Relaxed structures: Ge3SSeTe

One point defect at a time was put into Ge3SSeTe: Ge vacancy (next to 2 S, 3 Se and 1 Te); Te-on-Se antisite (3-fold site); Li interstitial. The perfect cell has 36 atoms. Its lattice was held, and the atoms relaxed.

Ge3SSeTe (P1), relaxed in r2SCAN:
36
Lattice="-2.4255 3.964 8.186 -6.8007 1.982 -7.6484 -9.2262 -5.946 0.5376" pbc="T T T"
Ge -10.34 -0.001 -5.953
Ge -13.984 -1.983 -4.254
Se -10.632 -1.982 -4.269
Ge -8.167 -1.982 -3.544
Ge -8.167 1.982 -3.544
S -4.913 1.983 -3.19
S -14.139 0.001 -2.652
Ge -11.768 -3.965 -1.814
Ge -11.768 -0.001 -1.814
Te -8.527 0 -1.623
Te -8.527 3.964 -1.623
Ge -5.853 -0.001 -0.907
S -2.651 0.001 -0.756
Ge -15.079 -1.983 -0.369
S -11.877 -1.981 -0.218
S -11.877 1.983 -0.218
Ge -0.291 0.001 0.125
Ge -9.517 -1.981 0.662
Ge -9.517 1.983 0.662
Te -6.229 -1.982 0.993
Te -6.229 1.982 0.993
Te -15.456 0 1.531
Ge -3.54 1.981 1.695
Ge -12.766 -0.001 2.233
Se -9.644 -3.964 2.455
Se -9.644 0 2.455
Se -9.644 3.964 2.455
Ge -7.183 -0.001 3.394
Se -3.832 0 3.379
Ge -7.183 3.963 3.394
Se -13.058 -1.982 3.917
Ge -10.593 -1.982 4.642
S -7.339 1.983 4.996
Ge -4.967 1.981 5.835
Te -10.952 0 6.563
Ge -8.278 -0.001 7.279

Ge3SSeTe (P1), relaxed in PBEsol:
36
Lattice="-1.9713 3.9575 7.8345 -6.7974 1.9787 -7.6964 -8.7687 -5.9362 0.1381" pbc="T T T"
Ge -10.059 0 -6.237
Ge -13.426 -1.977 -4.742
Se -10.402 -1.981 -4.503
Ge -7.862 1.977 -3.858
S -4.887 1.979 -3.231
S -13.655 0 -3.093
Ge -11.248 -3.953 -2.267
Ge -11.248 0.004 -2.267
Te -8.209 -0.002 -1.882
Te -8.209 3.956 -1.882
Ge -5.478 0.001 -1.227
Ge -14.246 -1.978 -1.089
S -2.667 0 -0.766
S -11.436 -1.979 -0.628
S -11.436 1.979 -0.628
Ge -0.242 0 0.052
Ge -9.01 -1.978 0.19
Ge -9.01 1.979 0.19
Te -5.945 -1.979 0.712
Te -5.945 1.979 0.712
Te -14.714 0 0.85
Ge -3.262 1.979 1.46
Ge -12.03 0 1.598
Se -9.131 -3.958 2.048
Se -9.131 -0.001 2.048
Se -9.131 3.957 2.048
Ge -6.629 0.002 2.954
Ge -6.629 3.959 2.954
Se -3.605 -0.002 3.193
Se -12.373 -1.981 3.332
Ge -9.833 -1.981 3.976
Ge -9.833 1.977 3.976
S -6.858 1.979 4.603
Ge -4.451 1.983 5.43
Te -10.18 -0.002 5.952
Ge -7.449 0.001 6.607

Ge3SSeTe (P1), relaxed in r2SCAN+rVV10:
36
Lattice="-2.2374 3.9612 8.0284 -6.7943 1.9806 -7.6556 -9.0317 -5.9418 0.3728" pbc="T T T"
Ge -10.218 -0.001 -6.053
Ge -13.754 -1.982 -4.446
Se -10.519 -1.981 -4.363
Ge -8.038 -1.98 -3.663
Ge -8.038 1.981 -3.663
S -4.895 1.982 -3.209
S -13.926 0.002 -2.836
Ge -11.555 -3.962 -1.992
Ge -11.555 -0.001 -1.992
Te -8.389 0 -1.732
Te -8.389 3.962 -1.732
Ge -5.713 -0.001 -1.027
S -2.644 0 -0.764
Ge -14.744 -1.982 -0.654
S -11.676 -1.98 -0.391
S -11.676 1.981 -0.391
Ge -0.272 0 0.096
Ge -9.304 -1.98 0.468
Ge -9.304 1.981 0.468
Te -6.102 -1.98 0.877
Te -6.102 1.981 0.877
Te -15.134 0.001 1.25
Ge -3.424 1.98 1.603
Ge -12.455 -0.001 1.976
Se -9.421 -3.96 2.277
Se -9.421 0.001 2.277
Se -9.421 3.962 2.277
Ge -6.96 -0.001 3.21
Ge -6.96 3.96 3.21
Se -3.724 0 3.293
Se -12.756 -1.981 3.666
Ge -10.276 -1.98 4.365
S -7.132 1.982 4.82
Ge -4.76 1.979 5.664
Te -10.626 0 6.296
Ge -7.95 -0.001 7.002

A neutral Ge vacancy (next to 2 S, 3 Se and 1 Te) in Ge3SSeTe (P1), 36-atom cell, relaxed in r2SCAN:
35
Lattice="-2.4255 3.964 8.186 -6.8007 1.982 -7.6484 -9.2262 -5.946 0.5376" pbc="T T T"
Ge -6.89 2.009 -7.456
Ge -10.371 -0.026 -5.806
Ge -14.001 -2.192 -4.21
Se -10.812 -1.841 -4.069
Ge -8.338 -1.92 -3.504
Ge -8.211 1.999 -3.528
S -4.972 1.86 -3.213
S -14.14 -0.522 -2.5
Ge -11.736 -0.375 -1.984
Ge -11.572 -4.127 -1.814
Te -8.487 4.029 -1.688
Te -8.492 0.04 -1.549
Ge -5.854 -0.005 -0.81
S -2.478 0.026 -0.73
Ge -14.991 -1.899 -0.499
S -11.748 -2.174 -0.279
S -11.847 2.285 -0.117
Ge -9.643 2.122 0.626
Ge -9.496 -1.956 0.662
Te -6.207 -2.065 0.973
Te -6.286 1.921 1.107
Te -15.247 0.007 1.389
Ge -3.604 1.989 1.822
Se -9.763 0.122 2.351
Se -9.666 -3.991 2.483
Se -9.669 4.057 2.478
Ge -7.312 0.321 3.239
Ge -7.197 4.025 3.367
Se -3.85 0.01 3.483
Se -13.146 -2.007 3.88
Ge -10.779 -1.94 4.495
S -7.42 2.153 4.842
Ge -4.788 2.05 5.881
Te -10.969 0.004 6.499
Ge -8.226 -0.024 7.241

A neutral Ge vacancy (next to 2 S, 3 Se and 1 Te) in Ge3SSeTe (P1), 36-atom cell, relaxed in PBEsol:
35
Lattice="-1.9713 3.9575 7.8345 -6.7974 1.9787 -7.6964 -8.7687 -5.9362 0.1381" pbc="T T T"
Ge -15.452 -3.948 -7.396
Ge -10.032 -0.072 -6.279
Ge -13.414 -2.002 -4.726
Se -10.469 -1.876 -4.428
Ge -7.917 1.98 -3.851
Ge -7.937 -1.94 -3.822
S -4.898 1.945 -3.234
S -13.645 -0.124 -3.127
Ge -11.175 -0.218 -2.472
Ge -11.212 -4.063 -2.307
Te -8.21 3.971 -1.87
Te -8.199 0.03 -1.831
Ge -5.353 -0.006 -1.214
Ge -14.223 -1.942 -1.088
S -2.736 0.034 -0.814
S -11.433 -2.095 -0.743
S -11.443 2.224 -0.483
Ge -9.101 -1.963 0.152
Ge -9.14 2.025 0.191
Te -5.938 -1.994 0.689
Te -5.942 1.963 0.715
Te -14.595 -0.001 0.862
Ge -3.293 1.967 1.549
Se -9.123 -3.965 2.064
Se -9.224 0.018 2.052
Se -9.122 3.999 2.084
Ge -6.73 0.035 2.876
Ge -6.582 3.934 2.986
Se -3.611 0.019 3.236
Se -12.441 -2.032 3.346
Ge -9.984 -1.964 3.935
S -6.895 2.042 4.567
Ge -4.39 2.069 5.388
Te -10.173 0.009 5.943
Ge -7.392 -0.035 6.639

A neutral Te-on-Se antisite (3-fold site) in Ge3SSeTe (P1), 36-atom cell, relaxed in r2SCAN:
36
Lattice="-2.4255 3.964 8.186 -6.8007 1.982 -7.6484 -9.2262 -5.946 0.5376" pbc="T T T"
Ge -10.341 0.093 -6.023
Ge -13.977 -1.98 -4.251
Te -10.744 -1.988 -4.173
Ge -8.16 1.989 -3.556
Ge -8.077 -1.987 -3.467
S -4.876 2.03 -3.215
S -14.118 -0.038 -2.657
Ge -11.774 -3.921 -1.838
Ge -11.778 -0.018 -1.821
Te -8.515 0.02 -1.62
Te -8.548 3.962 -1.634
Ge -5.858 0.028 -0.905
S -2.65 -0.055 -0.716
Ge -15.11 -1.997 -0.369
S -11.877 -1.979 -0.266
S -11.874 2.024 -0.172
Ge -0.315 -0.014 0.134
Ge -9.507 -1.993 0.66
Ge -9.53 1.994 0.681
Te -6.229 -1.959 0.957
Te -6.246 1.985 1.016
Te -15.468 -0.022 1.519
Ge -3.525 1.981 1.675
Ge -12.787 -0.092 2.191
Se -9.689 -3.957 2.428
Se -9.637 -0.002 2.453
Se -9.639 3.961 2.471
Ge -7.188 0.027 3.386
Se -3.811 0.031 3.353
Ge -7.178 3.935 3.384
Se -13.04 -2.01 3.906
Ge -10.579 -1.992 4.632
S -7.355 1.983 4.986
Ge -4.949 1.974 5.893
Te -10.923 -0.018 6.582
Ge -8.258 -0.015 7.286

A neutral Te-on-Se antisite (3-fold site) in Ge3SSeTe (P1), 36-atom cell, relaxed in PBEsol:
36
Lattice="-1.9713 3.9575 7.8345 -6.7974 1.9787 -7.6964 -8.7687 -5.9362 0.1381" pbc="T T T"
Ge -10.043 0.104 -6.336
Ge -13.452 -1.978 -4.744
Te -10.438 -1.981 -4.452
Ge -7.866 1.984 -3.864
S -4.89 1.992 -3.244
S -13.661 -0.015 -3.099
Ge -11.261 -3.94 -2.271
Ge -11.267 -0.004 -2.255
Te -8.21 0.012 -1.885
Te -8.22 3.956 -1.891
Ge -5.489 0.01 -1.225
Ge -14.265 -1.986 -1.093
S -11.446 -1.99 -0.652
S -2.671 -0.035 -0.729
S -11.441 2.032 -0.584
Ge -0.245 -0.007 0.06
Ge -9.005 -1.979 0.182
Ge -9.01 1.993 0.213
Te -5.954 -1.972 0.7
Te -5.96 1.98 0.714
Te -14.719 -0.011 0.844
Ge -12.026 -0.103 1.54
Ge -3.262 1.967 1.464
Se -9.174 -3.955 2.02
Se -9.124 -0.002 2.045
Se -9.126 3.958 2.054
Ge -6.621 0 2.952
Ge -6.615 3.962 2.953
Se -3.607 0.015 3.191
Se -12.37 -1.995 3.326
Ge -9.826 -1.982 3.969
Ge -9.687 1.976 4.032
S -6.853 1.975 4.603
Ge -4.445 1.97 5.469
Te -10.171 -0.012 5.957
Ge -7.439 -0.002 6.618

A neutral Li interstitial in Ge3SSeTe (P1), 36-atom cell, relaxed in r2SCAN:
37
Lattice="-2.4255 3.964 8.186 -6.8007 1.982 -7.6484 -9.2262 -5.946 0.5376" pbc="T T T"
Ge -6.895 1.899 -7.542
Ge -10.509 0.303 -5.791
Se -10.429 -1.985 -4.563
Ge -13.94 -1.542 -4.289
Li -12.376 -3.732 -3.972
Ge -7.951 1.883 -3.587
S -5.495 1.597 -3.121
Ge -11.923 0.034 -1.983
Te -8.529 -0.08 -1.695
Te -8.36 3.921 -1.717
Ge -11.578 -3.879 -1.451
Ge -5.803 0.059 -1.164
S -2.451 0.032 -0.861
Ge -14.876 -1.907 -0.615
S -11.95 1.701 -0.151
S -11.914 -2.435 0.368
Ge -9.525 1.806 0.514
Te -6.104 2.038 0.742
Ge -9.494 -2.049 0.793
Te -6.364 -2.029 1.112
Te -15.329 0.03 1.3
Ge -3.499 1.938 1.665
Ge -12.446 0.237 1.754
Se -9.656 0.008 2.338
Se -9.717 3.846 2.269
Se -9.482 -3.987 2.521
Ge -6.91 0.196 3.209
Ge -7.344 3.935 3.272
Se -4.278 -0.251 3.872
Se -13.204 -2.155 3.995
Ge -10.699 -2.005 4.602
Ge -10.512 1.93 4.575
S -7.463 -1.648 4.82
S -7.162 2.078 4.782
Ge -4.778 2.268 5.457
Te -11.101 0 6.509
Ge -8.353 0.132 7.27

A neutral Li interstitial in Ge3SSeTe (P1), 36-atom cell, relaxed in PBEsol:
37
Lattice="-1.9713 3.9575 7.8345 -6.7974 1.9787 -7.6964 -8.7687 -5.9362 0.1381" pbc="T T T"
Ge -10.063 0.128 -6.239
Ge -13.476 -1.686 -4.86
Se -10.302 -1.946 -4.666
Li -11.943 -3.887 -4.456
Ge -7.693 1.947 -3.849
S -13.775 0.052 -3.18
S -5.192 1.768 -3.248
Ge -11.179 0.144 -2.444
Ge -11.071 -3.928 -2.008
Te -8.263 -0.078 -1.908
Te -8.214 3.924 -1.923
Ge -5.421 0.068 -1.416
Ge -14.173 -1.973 -1.2
S -2.665 0.021 -0.83
S -11.466 1.867 -0.634
S -11.463 -2.191 -0.385
Ge -0.104 0.002 0.056
Ge -8.913 1.982 0.122
Ge -8.923 -1.964 0.233
Te -5.955 1.94 0.614
Te -6 -1.995 0.697
Te -14.726 -0.039 0.727
Ge -11.814 0.226 1.254
Ge -3.218 2.087 1.366
Se -9.177 -0.029 1.992
Se -9.212 3.893 1.976
Se -9.155 -4.003 2.057
Ge -6.509 0.056 2.901
Ge -6.741 3.78 2.856
Se -12.418 -2.071 3.347
Se -3.771 -0.104 3.33
Ge -9.802 -1.944 3.937
Ge -9.769 1.97 3.929
S -6.899 1.959 4.514
Ge -4.345 2.197 5.21
Te -10.216 -0.023 5.936
Ge -7.364 0.027 6.608

A neutral Li interstitial in Ge3SSeTe (P1), 36-atom cell, relaxed in r2SCAN+rVV10:
37
Lattice="-2.2374 3.9612 8.0284 -6.7943 1.9806 -7.6556 -9.0317 -5.9418 0.3728" pbc="T T T"
Ge -6.892 1.928 -7.569
Ge -10.317 0.249 -5.962
Se -10.343 -1.975 -4.628
Ge -13.742 -1.563 -4.466
Li -12.241 -3.76 -4.121
Ge -7.864 1.888 -3.683
S -5.369 1.612 -3.203
Ge -11.644 0.066 -2.166
Te -8.407 -0.097 -1.786
Te -8.279 3.914 -1.803
Ge -11.364 -3.857 -1.665
Ge -5.662 0.05 -1.262
Ge -14.59 -1.935 -0.861
S -2.512 0.056 -0.873
S -11.708 1.752 -0.346
S -11.674 -2.365 0.123
Ge -9.274 1.85 0.349
Ge -9.239 -2.033 0.59
Te -6.009 2.006 0.66
Te -6.193 -2.024 0.962
Te -15.061 0.004 1.058
Ge -12.183 0.243 1.54
Ge -3.38 1.966 1.562
Se -9.505 3.86 2.114
Se -9.434 -0.002 2.18
Se -9.308 -3.993 2.335
Ge -6.757 0.162 3.059
Ge -7.109 3.864 3.072
Se -12.878 -2.117 3.718
Se -4.06 -0.217 3.671
Ge -10.36 -2.006 4.33
Ge -10.204 1.943 4.288
S -7.026 2.035 4.641
S -7.256 -1.683 4.674
Ge -4.619 2.269 5.338
Te -10.73 -0.004 6.241
Ge -7.98 0.093 7.001
